Relaxed structures: CuHg2BS4

Films of CuHg2BS4 with (100) faces were cut to different thicknesses. Each has the bulk's composition, and bare surfaces. The in-plane lattice was held at the bulk's, and all atoms relaxed.

CuHg2BS4 (I-4), relaxed in r2SCAN+rVV10:
{"group": "I-4", "cell": {"a": 5.476, "c": 10.114}, "sites": [["B", "2c", 0, 0.5, 0.25], ["Cu", "2a", 0, 0, 0], ["Hg", "2b", 0, 0, 0.5], ["Hg", "2d", 0, 0.5, 0.75], ["S", "8g", 0.1787, 0.279, 0.1359]]}

The (100) surface of CuHg2BS4 (I-4), 5.4 Å film, relaxed in r2SCAN:
16
Lattice="5.4947 0 0 0 10.1883 0 0 0 18.1324" pbc="T T F"
Hg 2.2 5.904 5.416
S 0.937 1.315 6.494
S 4.875 4.032 6.971
B 0.136 2.429 7.746
Cu 2.998 4.898 7.829
Hg 2.817 1.098 7.857
S 0.988 4.094 8.365
S 3.595 6.795 8.918
S 4.647 1.701 9.215
S 1.76 9.188 9.767
Hg 5.425 6.192 10.275
Cu 5.244 9.992 10.303
B 2.611 7.523 10.387
S 3.368 9.127 11.161
S 1.81 6.409 11.639
Hg 0.547 0.81 12.716

The (100) surface of CuHg2BS4 (I-4), 5.4 Å film, relaxed in PBEsol:
16
Lattice="5.4399 0 0 0 10.1288 0 0 0 18.1324" pbc="T T F"
Hg 2.162 5.551 5.364
S 0.94 1.369 6.503
S 4.829 4.062 7.011
B 0.141 2.457 7.775
Hg 2.788 1.128 7.889
Cu 2.961 4.906 7.855
S 0.981 4.115 8.424
S 3.556 6.799 8.888
S 4.604 1.735 9.245
S 1.739 9.179 9.708
Hg 5.372 6.192 10.244
Cu 5.199 9.97 10.278
B 2.579 7.521 10.357
S 3.331 9.126 11.122
S 1.78 6.434 11.63
Hg 0.558 0.487 12.769

The (100) surface of CuHg2BS4 (I-4), 5.4 Å film, relaxed in r2SCAN+rVV10:
16
Lattice="5.4764 0 0 0 10.1141 0 0 0 18.1324" pbc="T T F"
Hg 2.161 5.922 5.482
S 0.912 1.262 6.51
S 4.867 4.006 6.964
B 0.125 2.399 7.749
Cu 2.998 4.864 7.831
Hg 2.792 1.07 7.874
S 0.994 4.058 8.365
S 3.602 6.761 8.905
S 4.612 1.704 9.228
S 1.744 9.116 9.768
Hg 5.422 6.127 10.259
Cu 5.216 9.921 10.301
B 2.613 7.456 10.383
S 3.348 9.063 11.169
S 1.827 6.319 11.623
Hg 0.578 0.865 12.65

The (100) surface of CuHg2BS4 (I-4), 8.2 Å film, relaxed in r2SCAN:
24
Lattice="5.4947 0 0 0 10.1883 0 0 0 20.8525" pbc="T T F"
Hg 1.098 5.351 5.977
S 0.876 1.656 6.269
S 4.344 3.769 6.651
Hg 2.812 1.091 7.41
B 0.08 2.703 7.634
Cu 2.968 4.836 7.95
S 1.172 3.841 8.812
S 4.636 1.456 8.901
S 3.705 6.645 9.061
S 1.93 9.134 9.746
Hg 2.747 2.705 10.426
Hg 0 5.685 10.426
B 2.747 7.503 10.426
Cu 0 10.121 10.426
S 3.565 9.134 11.107
S 1.79 6.645 11.792
S 0.859 1.456 11.952
S 4.322 3.841 12.04
Cu 2.527 4.836 12.903
B 5.415 2.703 13.218
Hg 2.683 1.091 13.443
S 1.151 3.769 14.202
S 4.618 1.656 14.583
Hg 4.397 5.351 14.876

The (100) surface of CuHg2BS4 (I-4), 8.2 Å film, relaxed in PBEsol:
24
Lattice="5.4399 0 0 0 10.1288 0 0 0 20.8525" pbc="T T F"
Hg 1.1 5.108 5.987
S 0.846 1.674 6.313
S 4.268 3.736 6.687
Hg 2.777 1.098 7.445
B 0.067 2.705 7.697
Cu 2.93 4.852 7.982
S 1.156 3.848 8.844
S 4.586 1.459 8.941
S 3.684 6.644 9.057
S 1.911 9.112 9.734
Hg 2.72 2.685 10.426
Hg 0 5.64 10.426
B 2.72 7.481 10.426
Cu 0 10.07 10.426
S 3.529 9.112 11.118
S 1.755 6.644 11.795
S 0.854 1.459 11.911
S 4.284 3.848 12.009
Cu 2.51 4.852 12.871
B 5.373 2.705 13.155
Hg 2.663 1.098 13.407
S 1.172 3.736 14.165
S 4.594 1.674 14.539
Hg 4.34 5.108 14.866

The (100) surface of CuHg2BS4 (I-4), 8.2 Å film, relaxed in r2SCAN+rVV10:
24
Lattice="5.4764 0 0 0 10.1141 0 0 0 20.8525" pbc="T T F"
Hg 1.026 5.415 6.13
S 0.86 1.637 6.269
S 4.314 3.753 6.661
Hg 2.785 1.056 7.415
B 0.066 2.676 7.64
Cu 2.947 4.802 7.979
S 1.164 3.79 8.833
S 4.613 1.425 8.897
S 3.702 6.604 9.063
S 1.926 9.078 9.736
Hg 2.738 2.627 10.426
Hg 0 5.612 10.426
B 2.738 7.452 10.426
Cu 0 10.036 10.426
S 3.551 9.078 11.117
S 1.774 6.604 11.789
S 0.864 1.425 11.955
S 4.312 3.79 12.02
Cu 2.529 4.802 12.874
B 5.41 2.676 13.213
Hg 2.691 1.056 13.437
S 1.162 3.753 14.192
S 4.617 1.637 14.584
Hg 4.45 5.415 14.722

The (100) surface of CuHg2BS4 (I-4), 10.9 Å film, relaxed in r2SCAN:
32
Lattice="5.4947 0 0 0 10.1883 0 0 0 23.5725" pbc="T T F"
S 0.803 1.49 6.106
S 4.366 3.691 6.558
Hg 2.825 1.047 7.141
B 0.027 2.572 7.45
Cu 3.022 4.593 7.999
S 4.626 1.218 8.741
S 1.197 3.627 8.666
Hg 0.017 7.744 8.686
S 3.617 6.395 9.145
S 1.888 8.982 9.395
Hg 2.85 2.358 10.217
Hg 0.001 4.907 10.443
Cu 0.061 10.127 10.414
B 2.754 7.62 10.45
S 4.07 8.672 11.431
S 1.721 6.464 11.613
S 1.026 1.369 11.96
S 4.172 3.578 12.142
B 5.488 2.525 13.122
Hg 2.747 10.001 13.129
Cu 2.686 5.032 13.158
Hg 5.392 7.452 13.355
S 0.859 3.888 14.178
S 4.625 1.301 14.428
S 3.616 6.312 14.832
Hg 2.73 2.65 14.886
S 1.55 8.721 14.906
Cu 5.22 9.687 15.573
B 2.72 7.666 16.123
Hg 5.417 6.141 16.432
S 3.876 8.785 17.014
S 1.944 6.584 17.466

The (100) surface of CuHg2BS4 (I-4), 10.9 Å film, relaxed in PBEsol:
32
Lattice="5.4399 0 0 0 10.1288 0 0 0 23.5725" pbc="T T F"
S 0.755 1.452 6.173
S 4.274 3.615 6.615
Hg 2.799 1.062 7.17
B 0.007 2.526 7.537
Cu 2.984 4.556 8.066
S 1.149 3.619 8.709
Hg 0.013 7.727 8.721
S 4.57 1.204 8.8
S 3.567 6.367 9.159
S 1.89 8.95 9.421
Hg 2.797 2.361 10.228
Cu 0.072 10.045 10.421
Hg 5.4 4.934 10.454
B 2.724 7.577 10.477
S 4.04 8.622 11.447
S 1.7 6.414 11.628
S 1.02 1.349 11.945
S 4.12 3.558 12.126
B 5.436 2.512 13.096
Hg 2.76 9.999 13.119
Cu 2.648 4.98 13.152
Hg 5.363 7.426 13.345
S 0.83 3.886 14.152
S 4.593 1.303 14.414
S 3.59 6.268 14.772
Hg 2.707 2.663 14.851
S 1.57 8.684 14.863
Cu 5.176 9.62 15.507
B 2.713 7.59 16.036
Hg 5.361 6.127 16.403
S 3.886 8.679 16.958
S 1.965 6.516 17.399

The (100) surface of CuHg2BS4 (I-4), 10.9 Å film, relaxed in r2SCAN+rVV10:
32
Lattice="5.4764 0 0 0 10.1141 0 0 0 23.5725" pbc="T T F"
S 0.792 1.449 6.124
S 4.342 3.653 6.568
Hg 2.811 1.014 7.163
B 0.02 2.537 7.465
Cu 3.008 4.557 8.013
S 1.181 3.603 8.675
Hg 0.025 7.707 8.687
S 4.611 1.198 8.758
S 3.607 6.356 9.141
S 1.897 8.943 9.402
Hg 2.835 2.345 10.212
Hg 5.466 4.886 10.449
Cu 0.071 10.054 10.431
B 2.753 7.574 10.451
S 4.069 8.611 11.439
S 1.713 6.425 11.608
S 1.025 1.368 11.965
S 4.145 3.554 12.134
B 5.462 2.517 13.121
Cu 2.668 4.997 13.142
Hg 2.749 9.943 13.123
Hg 5.38 7.402 13.36
S 0.842 3.886 14.17
S 4.608 1.299 14.431
S 3.603 6.255 14.815
Hg 2.713 2.65 14.885
S 1.557 8.66 14.897
Cu 5.206 9.614 15.559
B 2.718 7.594 16.107
Hg 5.403 6.071 16.41
S 3.873 8.71 17.005
S 1.946 6.506 17.448

The (100) surface of CuHg2BS4 (I-4), 13.6 Å film, relaxed in r2SCAN:
40
Lattice="5.4947 0 0 0 10.1883 0 0 0 26.2925" pbc="T T F"
S 0.783 1.454 6.107
S 4.381 3.708 6.523
Hg 2.812 1.067 7.152
B 0.034 2.589 7.419
Cu 3.052 4.629 7.967
S 1.24 3.626 8.617
S 4.602 1.27 8.748
Hg 0.007 7.778 8.696
S 3.603 6.44 9.116
S 1.871 9.017 9.399
Hg 2.851 2.382 10.304
Hg 5.396 4.786 10.32
B 2.734 7.651 10.449
Cu 5.475 10.117 10.393
S 1.713 6.411 11.527
S 4 8.714 11.463
S 0.962 1.365 11.904
S 4.23 3.653 12.206
Hg 2.747 0.065 13.146
B 0 2.516 13.146
Cu 2.747 5.158 13.146
Hg 0 7.431 13.146
S 1.265 3.653 14.086
S 4.533 1.365 14.389
S 3.782 6.411 14.765
S 1.494 8.714 14.83
B 2.761 7.651 15.843
Cu 0.019 10.117 15.9
Hg 2.644 2.382 15.989
Hg 0.099 4.786 15.972
S 3.624 9.017 16.894
S 1.892 6.44 17.177
S 0.893 1.27 17.544
Hg 5.488 7.778 17.596
S 4.254 3.626 17.675
Cu 2.443 4.629 18.326
B 5.46 2.589 18.873
Hg 2.682 1.067 19.14
S 1.114 3.708 19.769
S 4.711 1.454 20.186

The (100) surface of CuHg2BS4 (I-4), 13.6 Å film, relaxed in PBEsol:
40
Lattice="5.4399 0 0 0 10.1288 0 0 0 26.2925" pbc="T T F"
S 0.75 1.414 6.187
S 4.308 3.632 6.606
Hg 2.801 1.085 7.188
B 0.029 2.534 7.528
Cu 3.027 4.58 8.061
S 1.21 3.6 8.689
Hg 5.439 7.775 8.733
S 4.558 1.248 8.819
S 3.556 6.416 9.138
S 1.874 8.989 9.441
Hg 2.827 2.388 10.343
Hg 5.313 4.825 10.337
Cu 5.435 10.036 10.424
B 2.706 7.607 10.484
S 1.693 6.358 11.546
S 3.967 8.665 11.493
S 0.956 1.356 11.908
S 4.184 3.639 12.211
Hg 2.72 0.076 13.146
B 0 2.502 13.146
Cu 2.72 5.122 13.146
Hg 0 7.387 13.146
S 1.256 3.639 14.082
S 4.483 1.356 14.384
S 3.747 6.358 14.747
S 1.473 8.665 14.8
B 2.734 7.607 15.809
Hg 2.612 2.388 15.949
Cu 0.004 10.036 15.869
Hg 0.127 4.825 15.956
S 3.566 8.989 16.852
S 1.884 6.416 17.155
S 0.882 1.248 17.474
S 4.229 3.6 17.603
Hg 0.001 7.775 17.559
Cu 2.413 4.58 18.232
B 5.411 2.534 18.764
Hg 2.639 1.085 19.104
S 1.132 3.632 19.687
S 4.69 1.414 20.105

The (100) surface of CuHg2BS4 (I-4), 13.6 Å film, relaxed in r2SCAN+rVV10:
40
Lattice="5.4764 0 0 0 10.1141 0 0 0 26.2925" pbc="T T F"
S 0.775 1.407 6.131
S 4.367 3.673 6.537
Hg 2.799 1.036 7.184
B 0.031 2.553 7.439
Cu 3.043 4.589 7.983
S 1.236 3.592 8.631
Hg 0.012 7.743 8.696
S 4.586 1.254 8.772
S 3.593 6.401 9.114
S 1.874 8.977 9.412
Hg 2.846 2.373 10.321
Hg 5.372 4.762 10.32
Cu 5.463 10.041 10.413
B 2.731 7.604 10.452
S 1.707 6.361 11.519
S 3.995 8.651 11.475
S 0.962 1.363 11.907
S 4.213 3.642 12.21
Hg 2.738 0.066 13.146
B 0 2.508 13.146
Cu 2.738 5.139 13.146
Hg 0 7.358 13.146
S 1.264 3.642 14.082
S 4.515 1.363 14.385
S 3.769 6.361 14.773
S 1.481 8.651 14.818
B 2.746 7.604 15.84
Cu 0.013 10.041 15.879
Hg 2.631 2.373 15.972
Hg 0.104 4.762 15.972
S 3.602 8.977 16.88
S 1.884 6.401 17.179
S 0.89 1.254 17.52
Hg 5.465 7.743 17.596
S 4.24 3.592 17.661
Cu 2.433 4.589 18.309
B 5.445 2.553 18.854
Hg 2.678 1.036 19.109
S 1.11 3.673 19.756
S 4.702 1.407 20.161
